Relaxed structures: Ti3TaAl4

In Ti3TaAl4, every Ta atom was replaced by Nb, Mo or W. Each began in the structure of Ti3TaAl4, and the atoms and the lattice relaxed within its symmetry.

Ti3TaAl4 (C2/m), relaxed in BEEF-vdW (VASP):
{"group": "C2/m", "cell": {"a": 9.935, "b": 5.643, "c": 4.969, "beta": 110.76}, "sites": [["Al", "4f", 0.25, 0.25, 0.5], ["Al", "4g", 0, 0.2481, 0], ["Ta", "2d", 0, 0.5, 0.5], ["Ti", "2c", 0, 0, 0.5], ["Ti", "4i", 0.2496, 0.5, 0.0031]]}

Ti3TaAl4 (C2/m), relaxed in LDA (GPAW):
{"group": "C2/m", "cell": {"a": 9.772, "b": 5.54, "c": 4.888, "beta": 110.91}, "sites": [["Al", "4f", 0.25, 0.25, 0.5], ["Al", "4g", 0, 0.2481, 0], ["Ta", "2d", 0, 0.5, 0.5], ["Ti", "2c", 0, 0, 0.5], ["Ti", "4i", 0.2495, 0.5, 0.0026]]}

Ti3TaAl4 (C2/m), relaxed in HISS (our DFT code):
{"group": "C2/m", "cell": {"a": 9.917, "b": 5.607, "c": 4.96, "beta": 111.25}, "sites": [["Al", "4f", 0.25, 0.25, 0.5], ["Al", "4g", 0, 0.2495, 0], ["Ta", "2d", 0, 0.5, 0.5], ["Ti", "2c", 0, 0, 0.5], ["Ti", "4i", 0.2497, 0.5, 0.004]]}

Ti3NbAl4 (C2/m), relaxed in PBEsol (our DFT code):
{"group": "C2/m", "cell": {"a": 9.864, "b": 5.593, "c": 4.936, "beta": 110.91}, "sites": [["Al", "4f", 0.25, 0.25, 0.5], ["Al", "4g", 0, 0.2473, 0], ["Nb", "2d", 0, 0.5, 0.5], ["Ti", "2c", 0, 0, 0.5], ["Ti", "4i", 0.2499, 0, 0.994]]}

Ti3NbAl4 (C2/m), relaxed in r2SCAN+SOC (our DFT code):
{"group": "C2/m", "cell": {"a": 9.916, "b": 5.628, "c": 4.963, "beta": 110.86}, "sites": [["Al", "4f", 0.25, 0.25, 0.5], ["Al", "4g", 0, 0.2473, 0], ["Nb", "2d", 0, 0.5, 0.5], ["Ti", "2c", 0, 0, 0.5], ["Ti", "4i", 0.2499, 0, 0.9931]]}

Ti3NbAl4 (C2/m), relaxed in HSE06 (our DFT code):
{"group": "C2/m", "cell": {"a": 9.922, "b": 5.616, "c": 4.964, "beta": 111.08}, "sites": [["Al", "4f", 0.25, 0.25, 0.5], ["Al", "4g", 0, 0.2478, 0], ["Nb", "2d", 0, 0.5, 0.5], ["Ti", "2c", 0, 0, 0.5], ["Ti", "4i", 0.2495, 0, 0.9924]]}

Ti3NbAl4 (C2/m), relaxed in HISS (our DFT code):
{"group": "C2/m", "cell": {"a": 9.919, "b": 5.608, "c": 4.963, "beta": 111.3}, "sites": [["Al", "4f", 0.25, 0.25, 0.5], ["Al", "4g", 0, 0.2484, 0], ["Nb", "2d", 0, 0.5, 0.5], ["Ti", "2c", 0, 0, 0.5], ["Ti", "4i", 0.2494, 0, 0.9922]]}

Ti3MoAl4 (C2/m), relaxed in PBEsol (our DFT code):
{"group": "C2/m", "cell": {"a": 9.851, "b": 5.497, "c": 4.913, "beta": 111.83}, "sites": [["Al", "4f", 0.25, 0.25, 0.5], ["Al", "4g", 0, 0.2515, 0], ["Mo", "2d", 0, 0.5, 0.5], ["Ti", "2c", 0, 0, 0.5], ["Ti", "4i", 0.2493, 0.5, 0.9937]]}

Ti3MoAl4 (C2/m), relaxed in r2SCAN+SOC (our DFT code):
{"group": "C2/m", "cell": {"a": 9.889, "b": 5.536, "c": 4.933, "beta": 111.63}, "sites": [["Al", "4f", 0.25, 0.25, 0.5], ["Al", "4g", 0, 0.2514, 0], ["Mo", "2d", 0, 0.5, 0.5], ["Ti", "2c", 0, 0, 0.5], ["Ti", "4i", 0.2494, 0.5, 0.9952]]}

Ti3MoAl4 (C2/m), relaxed in HSE06 (our DFT code):
{"group": "C2/m", "cell": {"a": 9.871, "b": 5.537, "c": 4.921, "beta": 111.61}, "sites": [["Al", "4f", 0.25, 0.25, 0.5], ["Al", "4g", 0, 0.2515, 0], ["Mo", "2d", 0, 0.5, 0.5], ["Ti", "2c", 0, 0, 0.5], ["Ti", "4i", 0.2499, 0.5, 0.9958]]}

Ti3MoAl4 (C2/m), relaxed in HISS (our DFT code):
{"group": "C2/m", "cell": {"a": 9.846, "b": 5.537, "c": 4.908, "beta": 111.5}, "sites": [["Al", "4f", 0.25, 0.25, 0.5], ["Al", "4g", 0, 0.252, 0], ["Mo", "2d", 0, 0.5, 0.5], ["Ti", "2c", 0, 0, 0.5], ["Ti", "4i", 0.2499, 0, 0.0035]]}

Ti3WAl4 (C2/m), relaxed in PBEsol (our DFT code):
{"group": "C2/m", "cell": {"a": 9.842, "b": 5.506, "c": 4.91, "beta": 111.7}, "sites": [["Al", "4f", 0.25, 0.25, 0.5], ["Al", "4g", 0, 0.2524, 0], ["Ti", "2c", 0, 0, 0.5], ["Ti", "4i", 0.2487, 0.5, 0.9911], ["W", "2d", 0, 0.5, 0.5]]}

Ti3WAl4 (C2/m), relaxed in BEEF-vdW (VASP):
{"group": "C2/m", "cell": {"a": 9.913, "b": 5.559, "c": 4.945, "beta": 111.54}, "sites": [["Al", "4f", 0.25, 0.25, 0.5], ["Al", "4g", 0, 0.2522, 0], ["Ti", "2c", 0, 0, 0.5], ["Ti", "4i", 0.2491, 0.5, 0.9925], ["W", "2d", 0, 0.5, 0.5]]}

Ti3WAl4 (C2/m), relaxed in LDA (GPAW):
{"group": "C2/m", "cell": {"a": 9.762, "b": 5.452, "c": 4.87, "beta": 111.81}, "sites": [["Al", "4f", 0.25, 0.25, 0.5], ["Al", "4g", 0, 0.2523, 0], ["Ti", "2c", 0, 0, 0.5], ["Ti", "4i", 0.249, 0.5, 0.9912], ["W", "2d", 0, 0.5, 0.5]]}

Ti3WAl4 (C2/m), relaxed in r2SCAN+SOC (our DFT code):
{"group": "C2/m", "cell": {"a": 9.876, "b": 5.543, "c": 4.927, "beta": 111.48}, "sites": [["Al", "4f", 0.25, 0.25, 0.5], ["Al", "4g", 0, 0.2525, 0], ["Ti", "2c", 0, 0, 0.5], ["Ti", "4i", 0.2488, 0.5, 0.9924], ["W", "2d", 0, 0.5, 0.5]]}

Ti3WAl4 (C2/m), relaxed in HSE06 (our DFT code):
{"group": "C2/m", "cell": {"a": 9.861, "b": 5.547, "c": 4.917, "beta": 111.43}, "sites": [["Al", "4f", 0.25, 0.25, 0.5], ["Al", "4g", 0, 0.2524, 0], ["Ti", "2c", 0, 0, 0.5], ["Ti", "4i", 0.2492, 0.5, 0.9936], ["W", "2d", 0, 0.5, 0.5]]}

Ti3WAl4 (C2/m), relaxed in HISS (our DFT code):
{"group": "C2/m", "cell": {"a": 9.839, "b": 5.542, "c": 4.905, "beta": 111.39}, "sites": [["Al", "4f", 0.25, 0.25, 0.5], ["Al", "4g", 0, 0.2529, 0], ["Ti", "2c", 0, 0, 0.5], ["Ti", "4i", 0.2494, 0.5, 0.9942], ["W", "2d", 0, 0.5, 0.5]]}
